Computed properties of B4PBiSb2 (Pmm2)

B4PBiSb2 was built from B4PAsSb2 (Pmm2; itself made from BP by substitution) by replacing As by Bi.

Structure relaxed by r2SCAN in the program VASP. Also run on that structure: the hybrid HSE06 (VASP) and RPA@r2SCAN (VASP). Relaxed separately: PBEsol (VASP).

Computing times, on virtual CPUs of a shared Intel Xeon server
Method | k-points | One run
r2SCAN (VASP) | 11×11×4 | not given
r2SCAN (GPAW) | 11×11×4 | 2.3 min on 8 CPUs
PBEsol (VASP) | 11×11×4 | not given
TPSS (VASP) | 11×11×4 | not given
TM (VASP) | 11×11×4 | not given
HSE12s (VASP) | 6×6×2 | not given
HSE06 (VASP) | 10×10×4 | not given
RPA@r2SCAN (VASP) | n/a | not given
One run is the wall time to compute the 8-atom cell from scratch, at fixed geometry with those k-points, plus any analysis of its bands, orbitals and charges, which differs between methods. HSE06 (VASP) takes its exact exchange from every second k-point along each axis. The RPA's time for a cell covers about twenty starts of its program, on the primitive cell and several k-meshes, which count as one run.

Spin-orbit coupling is left out of the properties listed below, though the crystal holds Bi and Sb. The formation energy's elemental references include orthorhombic P. The RPA's numerical error is about 5 meV per atom in a crystal with a clear gap and 15 in one without, or at times three times that, so it doesn't resolve smaller differences. The density of states is a broadened average over interpolated bands, and can be 20% or more from the value at the Fermi level itself.

The crystal is orthorhombic (Pmm2). Its primitive cell in POSCAR format:
B4PBiSb2
1.0
3.6203 0 0
0 3.6145 0
0 0 10.3365
B P Bi Sb
4 1 1 2
Direct
0 0 0.0293
0.5 0.5 0.2311
0 0 0.4912
0.5 0.5 0.7482
0 0.5 0.1291
0.5 0 0.8877
0.5 0 0.3625
0 0.5 0.6208

At 0 K, the machine-learned potential PET-MAD-S 1.6 finds no imaginary vibration in a supercell of 32 atoms. In r2SCAN it is unstable against its elements.

Property | Method and value
Band gap (eV) | r2SCAN gives 0.05, HSE06 gives 0.54, PBEsol gives 0.00
Formation energy (eV/atom) | r2SCAN gives 0.362, PBEsol gives 0.394, RPA@r2SCAN gives 0.293
Volume per atom (Å³) | r2SCAN gives 16.91, PBEsol gives 16.66
Density of states at E_F (states/eV per atom) | PBEsol gives 0.02